Relaxed structures: K2HgO2

In K2HgO2, a fraction x of the K atoms was replaced by Rb. Every composition used one cell of 10 atoms with 4 of these sites, and the atoms and the lattice relaxed.

Rb3KHg2O4 (Amm2), relaxed in PBEsol (VASP):
{"group": "Amm2", "cell": {"a": 5.753, "b": 5.76, "c": 14.138}, "sites": [["Hg", "2a", 0, 0, 0.9976], ["Hg", "2b", 0.5, 0, 0.5027], ["K", "2b", 0.5, 0, 0.8321], ["O", "2a", 0, 0, 0.1374], ["O", "2a", 0, 0, 0.8576], ["O", "2b", 0.5, 0, 0.3627], ["O", "2b", 0.5, 0, 0.643], ["Rb", "2a", 0, 0, 0.3319], ["Rb", "2a", 0, 0, 0.6663], ["Rb", "2b", 0.5, 0, 0.1687]]}

Rb2HgO2 (Fmmm), relaxed in PBEsol (VASP):
{"group": "Fmmm", "cell": {"a": 5.825, "b": 5.827, "c": 14.199}, "sites": [["Hg", "4a", 0, 0, 0], ["O", "8i", 0, 0, 0.1394], ["Rb", "8i", 0, 0, 0.3329]]}
